Orthorhombic Ni2InSn2 from first principles

The starting structure is a calculated one from the Alexandria database (agm005939459).

Method
r2SCAN: meta-GGA DFT (our DFT code), gave the structure
HSE06: hybrid DFT (our DFT code), at the r2SCAN geometry
PBEsol: plane-wave DFT (our DFT code), relaxed for itself
MACE-MPA-0: machine-learned potential, relaxed for itself

Computing times, on virtual CPUs of a shared AMD EPYC server
Method | k-points | One run
r2SCAN (our DFT code) | 7×7×4 | 88 s on 1 CPU
r2SCAN (VASP) | 7×7×4 | not given
PBEsol (our DFT code) | 7×7×4 | 61 s on 1 CPU
TM (VASP) | 7×7×4 | not given
r2SCAN+rVV10 (our DFT code) | 7×7×4 | 67 s on 1 CPU
HSE06 (our DFT code) | 7×7×4 | 71 s on 8 CPUs
MACE-MPA-0 | n/a | under 1 s on 1 CPU
One run is the wall time to compute the 10-atom cell from scratch, at fixed geometry with those k-points, plus any analysis of its bands, orbitals and charges, which differs between methods.

The properties listed below are for a state with no moment on Ni. HSE06 tends to make a metal's bands too wide and its moments too large, so a GGA is often nearer to measurement. The density of states is a broadened average over interpolated bands, and can be 20% or more from the value at the Fermi level itself.

Properties
Property | Method and value
Formation energy (eV/atom) | r2SCAN gives −0.108, PBEsol gives −0.178, MACE-MPA-0 gives −0.131
Volume per atom (Å³) | r2SCAN gives 18.03, PBEsol gives 17.80, MACE-MPA-0 gives 18.67
Bulk modulus (GPa) | PBEsol gives 105
Density of states at E_F (states/eV per atom) | r2SCAN gives 0.32, HSE06 gives 0.25, PBEsol gives 0.36
Shear modulus (GPa) | PBEsol gives 41
Debye temperature from elasticity (K) | PBEsol gives 278
Highest phonon at Γ (cm⁻¹) | PBEsol gives 200, MACE-MPA-0 gives 181

It has no band gap in r2SCAN. It has none in HSE06 either. With 10×10×5 k-points in place of 7×7×4, r2SCAN gives a density of states at E_F of 0.29 states/eV per atom.

Stability
At 0 K, PBEsol finds no imaginary vibration at the zone centre, though MACE-MPA-0 finds a vibration that is very soft or unstable.

Structure
The crystal is orthorhombic, Pmmn (No. 59, origin choice 1), with a = 4.401 Å, b = 4.460 Å, c = 9.185 Å. Its sites are Ni 2a (0, 0, 0.006), 2a (0, 0, 0.336); In 2b (0, 1/2, 0.172); Sn 2b (0, 1/2, 0.498), 2b (1/2, 0, 0.166).